Relaxed structures: Au2CuIn2Sn

In Au2CuIn2Sn, one In atom in 8 (4-fold site) was replaced by Al, Cd or Pb. All runs used one cell of 24 atoms, in which the atoms and the lattice relaxed.

Al substituting for In (4-fold site) in Au2CuIn2Sn (P-4m2), 1 in 8, relaxed in r2SCAN:
24
Lattice="-4.5418 -4.5292 -6.3444 4.5076 -4.5292 -6.319 -4.5076 -4.5292 6.319" pbc="T T T"
Al 1.781 -6.795 -9.486
Au -2.091 -9.069 -7.948
Sn -2.311 -11.324 -6.258
Sn -2.086 -6.795 -6.347
In 0.045 -4.446 -6.074
Au -4.424 -6.795 -4.871
Au -4.691 -11.324 -4.778
Au 0.151 -6.795 -4.563
Cu -4.527 -9.064 -3.367
Cu -4.527 -4.526 -3.367
In -6.561 -6.795 -3.171
In -2.228 -6.795 -3.202
In 2.111 -2.266 -3.162
Cu 0.101 -4.59 -3.034
Au -2.38 -9.173 -1.825
Au -2.38 -4.418 -1.825
Au -6.599 -9.051 -1.629
In -0.022 -9.043 -0.191
In -0.022 -4.547 -0.191
Sn -2.398 -6.795 -0.098
Sn -2.244 -2.266 -0.079
In -4.462 -4.615 0.245
Au -4.906 -6.795 2.05
Cu -4.406 -4.472 3.285

Al substituting for In (4-fold site) in Au2CuIn2Sn (P-4m2), 1 in 8, relaxed in PBEsol:
24
Lattice="-4.5415 -4.5126 -6.3116 4.4521 -4.5126 -6.2468 -4.4521 -4.5126 6.2468" pbc="T T T"
Al 1.678 -6.77 -9.389
Au -2.086 -9.032 -7.896
Sn -2.088 -6.77 -6.307
Sn -2.309 -11.283 -6.221
In 0.019 -4.426 -6.001
Au -4.427 -6.77 -4.862
Au -4.698 -11.283 -4.78
Au 0.116 -6.77 -4.509
Cu -4.491 -9.031 -3.38
Cu -4.491 -4.51 -3.38
In -6.552 -6.77 -3.173
In -2.263 -6.77 -3.186
Cu 0.108 -4.572 -3.003
Au -2.368 -9.137 -1.819
Au -2.368 -4.404 -1.819
Au -6.538 -9.021 -1.65
In -0.018 -9.011 -0.197
In -0.018 -4.53 -0.197
Sn -2.388 -6.77 -0.11
Sn -2.232 -2.258 -0.085
In -4.433 -4.602 0.245
Au -4.89 -6.77 2.041
In -2.387 -6.77 3.118
Cu -4.345 -4.456 3.244

Cd substituting for In (4-fold site) in Au2CuIn2Sn (P-4m2), 1 in 8, relaxed in r2SCAN:
{"group": "I-4m2", "cell": {"a": 9.12, "c": 12.702}, "sites": [["Au", "8i", 0, 0.247, 0.1322], ["Au", "8i", 0, 0.252, 0.6298], ["Cd", "2c", 0, 0.5, 0.25], ["Cu", "8h", 0.2499, 0.2501, 0.75], ["In", "2d", 0, 0.5, 0.75], ["In", "4e", 0, 0, 0.2525], ["In", "8g", 0.2493, 0.2493, 0], ["Sn", "2a", 0, 0, 0], ["Sn", "2b", 0, 0, 0.5], ["Sn", "4f", 0, 0.5, 0.0049]]}

Cd substituting for In (4-fold site) in Au2CuIn2Sn (P-4m2), 1 in 8, relaxed in PBEsol:
{"group": "I-4m2", "cell": {"a": 9.08, "c": 12.578}, "sites": [["Au", "8i", 0, 0.2474, 0.1324], ["Au", "8i", 0, 0.2519, 0.63], ["Cd", "2c", 0, 0.5, 0.25], ["Cu", "8h", 0.2499, 0.2501, 0.25], ["In", "2d", 0, 0.5, 0.75], ["In", "4e", 0, 0, 0.2523], ["In", "8g", 0.2493, 0.2493, 0], ["Sn", "2a", 0, 0, 0], ["Sn", "2b", 0, 0, 0.5], ["Sn", "4f", 0, 0.5, 0.005]]}

Pb substituting for In (4-fold site) in Au2CuIn2Sn (P-4m2), 1 in 8, relaxed in r2SCAN:
{"group": "I-4m2", "cell": {"a": 9.091, "c": 12.977}, "sites": [["Au", "8i", 0, 0.2453, 0.1274], ["Au", "8i", 0, 0.2488, 0.6327], ["Cu", "8h", 0.2471, 0.2529, 0.75], ["In", "2d", 0, 0.5, 0.75], ["In", "4e", 0, 0, 0.2498], ["In", "8g", 0.2481, 0.2481, 0.5], ["Pb", "2c", 0, 0.5, 0.25], ["Sn", "2a", 0, 0, 0], ["Sn", "2b", 0, 0, 0.5], ["Sn", "4f", 0, 0.5, 0.5037]]}

Pb substituting for In (4-fold site) in Au2CuIn2Sn (P-4m2), 1 in 8, relaxed in PBEsol:
{"group": "I-4m2", "cell": {"a": 9.053, "c": 12.856}, "sites": [["Au", "8i", 0, 0.2455, 0.128], ["Au", "8i", 0, 0.249, 0.6326], ["Cu", "8h", 0.2475, 0.2525, 0.75], ["In", "2d", 0, 0.5, 0.75], ["In", "4e", 0, 0, 0.25], ["In", "8g", 0.2484, 0.2484, 0.5], ["Pb", "2c", 0, 0.5, 0.25], ["Sn", "2a", 0, 0, 0], ["Sn", "2b", 0, 0, 0.5], ["Sn", "4f", 0, 0.5, 0.5034]]}
